Orthorhombic Ca2LuNi3O7 from first principles

The starting structure is that of Ba2LuCu3O7 (Pmmm), with Cu replaced by Ni, and Ba replaced by Ca.

VASP relaxed the atoms and the lattice in PBE+U, with PBE PAW potentials (O, Ca_pv, Ni_pv, Lu_3), a 520 eV cutoff, Gaussian smearing of 0.05 eV, U = 6.2 eV on Ni d and 6×6×2 k-points along the computed cell's own vectors. r2SCAN was run once at that geometry, with no U, from the same starting spins. The spins are collinear and spin–orbit coupling is left out, so no moment has an orbital part. An atom's moment is the part within a sphere round it, so the atoms' moments needn't add up to the cell's. In a test, such moments on V to Ni lay typically 0.2 to 0.4 μB from measured ordered moments. In a test, a search of spin orders like the one below ended with antiparallel spins for three in four known antiferromagnets, and with parallel ones for seven in eight ferromagnets.

Computing times, on virtual CPUs of a shared Intel Xeon server
Method | k-points | Work | Runs | Total CPU time
PBE+U (VASP) | 6×6×2 | 1 cell of 13 atoms, relaxed | 22 | 22 h
r2SCAN (VASP) | 6×6×2 | 1 cell of 13 atoms, fixed geometry | 1 | 29 min
A total includes any relaxation, mostly from another method's geometry, and further runs for band edges, spin states, other properties or references, whose cells and meshes can differ.

A machine-learned potential finds that the relaxed structure, once disturbed, distorts and gains about 53 meV per atom or more. With the Lu_3 pseudopotential, Lu's bonds to O and F come out up to about 1% shorter than in all-electron runs with the same functional, and volumes up to 4% smaller. In a metal, r2SCAN tends to overstate moments. The PBE+U formation energy is against the pure elements, each relaxed by the same method but with no U on Ni. It includes the fitted corrections of Wang et al. (2021) that the Materials Project uses: −0.687 eV for each O and −2.541 eV for each Ni. In a test on known compounds, such values lay typically 0.05 eV per atom from measured enthalpies, and over 0.18 in one case of ten. It doesn't show whether the crystal is stable against other compounds.

Net spin moment of the 13-atom cell: PBE+U gives 5.00 μB, r2SCAN gives 4.00 μB
Formation energy: PBE+U gives −2.210 eV/atom
Volume: PBE+U gives 12.20 Å³ per atom

In PBE+U the state given has parallel spins, and no gap or one of under 0.1 eV. Its spins started with sizes of 3 μB on Ni. The crystal was first relaxed from a start with parallel spins, and two other patterns of signs were then tried at that geometry. The first state is the one given. The nearest other had antiparallel spins that cancel, and lay within 1 meV per atom of Ni of it, above or below. So small a difference leaves the true order open. The relaxation kept the symmetry of the atoms and their starting spins. Any distortions of under 0.02 Å were then averaged out. r2SCAN reached another spin state than PBE+U did.

The crystal is orthorhombic, Pmmm (No. 47), with a = 3.658 Å, b = 3.898 Å, c = 11.119 Å. These and the sites are of the conventional cell, and the computed one has 13 atoms.

Element | Site | Position | Spin moment in PBE+U (μB) | Spin moment in r2SCAN (μB)
O | 1e | 0, 1/2, 0 | −0.05 | −0.05
O | 2r | 0, 1/2, 0.3703 | 0.00 | 0.04
O | 2s | 1/2, 0, 0.3801 | 0.00 | 0.05
O | 2q | 0, 0, 0.1650 | 0.05 | 0.12
Ca | 2t | 1/2, 1/2, 0.1841 | 0.00 | −0.01
Ni | 2q | 0, 0, 0.3415 | 1.64 | 1.38
Ni | 1a | 0, 0, 0 | 1.57 | 0.76
Lu | 1h | 1/2, 1/2, 1/2 | 0.01 | −0.01